Relaxed structures: TaCo4Al3

In TaCo4Al3, every Ta atom was replaced by Ti, Nb or W. Each began in the structure of TaCo4Al3, and the atoms and the lattice relaxed within its symmetry.

TaCo4Al3 (I4/mmm), spin-polarized, relaxed in TM (VASP):
{"group": "I4/mmm", "cell": {"a": 4.089, "c": 11.572}, "sites": [["Al", "2b", 0, 0, 0.5], ["Al", "4e", 0, 0, 0.2522], ["Co", "8g", 0, 0.5, 0.1275], ["Ta", "2a", 0, 0, 0]]}

TaCo4Al3 (I4/mmm), spin-polarized, relaxed in r2SCAN+rVV10 (VASP):
{"group": "I4/mmm", "cell": {"a": 4.092, "c": 11.581}, "sites": [["Al", "2b", 0, 0, 0.5], ["Al", "4e", 0, 0, 0.2525], ["Co", "8g", 0, 0.5, 0.1271], ["Ta", "2a", 0, 0, 0]]}

TiCo4Al3 (I4/mmm), spin-polarized, relaxed in r2SCAN+rVV10 (VASP):
{"group": "I4/mmm", "cell": {"a": 4.036, "c": 11.458}, "sites": [["Al", "2b", 0, 0, 0.5], ["Al", "4e", 0, 0, 0.2517], ["Co", "8g", 0, 0.5, 0.1262], ["Ti", "2a", 0, 0, 0]]}

NbCo4Al3 (I4/mmm), spin-polarized, relaxed in r2SCAN+rVV10 (VASP):
{"group": "I4/mmm", "cell": {"a": 4.101, "c": 11.607}, "sites": [["Al", "2b", 0, 0, 0.5], ["Al", "4e", 0, 0, 0.2526], ["Co", "8g", 0, 0.5, 0.1279], ["Nb", "2a", 0, 0, 0]]}

WCo4Al3 (I4/mmm), spin-polarized, relaxed in TM (VASP):
{"group": "I4/mmm", "cell": {"a": 4.092, "c": 11.419}, "sites": [["Al", "2b", 0, 0, 0.5], ["Al", "4e", 0, 0, 0.2508], ["Co", "8g", 0, 0.5, 0.1245], ["W", "2a", 0, 0, 0]]}

WCo4Al3 (I4/mmm), spin-polarized, relaxed in r2SCAN+rVV10 (VASP):
{"group": "I4/mmm", "cell": {"a": 4.089, "c": 11.414}, "sites": [["Al", "2b", 0, 0, 0.5], ["Al", "4e", 0, 0, 0.2508], ["Co", "8g", 0, 0.5, 0.1237], ["W", "2a", 0, 0, 0]]}
